Orthorhombic AuCuSb from first principles

The starting structure is that of Cu2Sb (P4/nmm), with half of the Cu replaced by Au in one ordered arrangement.

Method
Structure relaxed by PBEsol in a DFT program. Relaxed separately: the machine-learned potential PET-OMat-S.

Computing times, on virtual CPUs of a shared Intel Xeon (Granite Rapids) server
Method | k-points | One run
PBEsol | 9×10×6 | 1.9 min on 2 CPUs
r2SCAN | 9×10×6 | 2.5 min on 1 CPU
PET-OMat-S | n/a | under 1 s on 1 CPU
One run is the wall time to compute the 6-atom cell from scratch, at fixed geometry with those k-points, plus any analysis of its bands, orbitals and charges, which differs between methods.

The density of states is a broadened average over interpolated bands, and can be 20% or more from the value at the Fermi level itself.

Structure
The crystal is orthorhombic, Pmm2 (No. 25), with a = 4.051 Å, b = 4.210 Å, c = 6.441 Å. Its sites are Cu 1d (1/2, 1/2, 0.016), 1c (1/2, 0, 0.270); Sb 1b (0, 1/2, 0.300), 1c (1/2, 0, 0.679); Au 1a (0, 0, 0.011), 1b (0, 1/2, 0.724).

Properties
Property | PBEsol | PET-OMat-S
Formation energy (eV/atom) | 0.034 | 0.022
Volume per atom (Å³) | 18.31 | 19.05
Bulk modulus (GPa) | n/a | 91
Density of states at E_F (states/eV per atom) | 0.37 | n/a

It has no band gap in PBEsol.

Stability
At 0 K, PET-OMat-S finds a vibration that is very soft or unstable. In PBEsol it is unstable against its elements.